Relaxed structures: Hf5Al2C3

A uniaxial stress strained Hf5Al2C3 along [11-20]. Positive strain is tensile. Indices refer to the conventional cell of the ordered crystal (R-3m). The atoms and the rest of the lattice relaxed, so that the only stress is the imposed one.

Hf5Al2C3 (R-3m), -1.2% uniaxial strain along [11-20], relaxed in PBE (VASP):
{"group": "C2/m", "cell": {"a": 5.7, "b": 3.244, "c": 17.181, "beta": 96.35}, "sites": [["Al", "4i", 0.0937, 0.5, 0.7892], ["C", "2a", 0, 0, 0], ["C", "4i", 0.1396, 0, 0.4186], ["Hf", "2d", 0, 0.5, 0.5], ["Hf", "4i", 0.1915, 0.5, 0.0734], ["Hf", "4i", 0.216, 0, 0.6505]]}

Hf5Al2C3 (R-3m), -2.4% uniaxial strain along [11-20], relaxed in PBE (VASP):
{"group": "C2/m", "cell": {"a": 5.712, "b": 3.205, "c": 17.225, "beta": 96.36}, "sites": [["Al", "4i", 0.0908, 0.5, 0.7892], ["C", "2a", 0, 0, 0], ["C", "4i", 0.1398, 0, 0.4187], ["Hf", "2d", 0, 0.5, 0.5], ["Hf", "4i", 0.1919, 0.5, 0.0734], ["Hf", "4i", 0.2152, 0, 0.6506]]}

Hf5Al2C3 (R-3m), -3.6% uniaxial strain along [11-20], relaxed in PBE (VASP):
{"group": "C2/m", "cell": {"a": 5.725, "b": 3.166, "c": 17.269, "beta": 96.37}, "sites": [["Al", "4i", 0.0878, 0.5, 0.7892], ["C", "2a", 0, 0, 0], ["C", "4i", 0.14, 0, 0.4187], ["Hf", "2d", 0, 0.5, 0.5], ["Hf", "4i", 0.1924, 0.5, 0.0735], ["Hf", "4i", 0.2143, 0, 0.6508]]}

Hf5Al2C3 (R-3m), -3.6% uniaxial strain along [11-20], other dimensions held, relaxed in PBE (VASP):
{"group": "C2/m", "cell": {"a": 5.688, "b": 3.166, "c": 17.138, "beta": 96.35}, "sites": [["Al", "4i", 0.0886, 0.5, 0.7893], ["C", "2a", 0, 0, 0], ["C", "4i", 0.14, 0, 0.4184], ["Hf", "2d", 0, 0.5, 0.5], ["Hf", "4i", 0.1924, 0.5, 0.0739], ["Hf", "4i", 0.2146, 0, 0.6515]]}
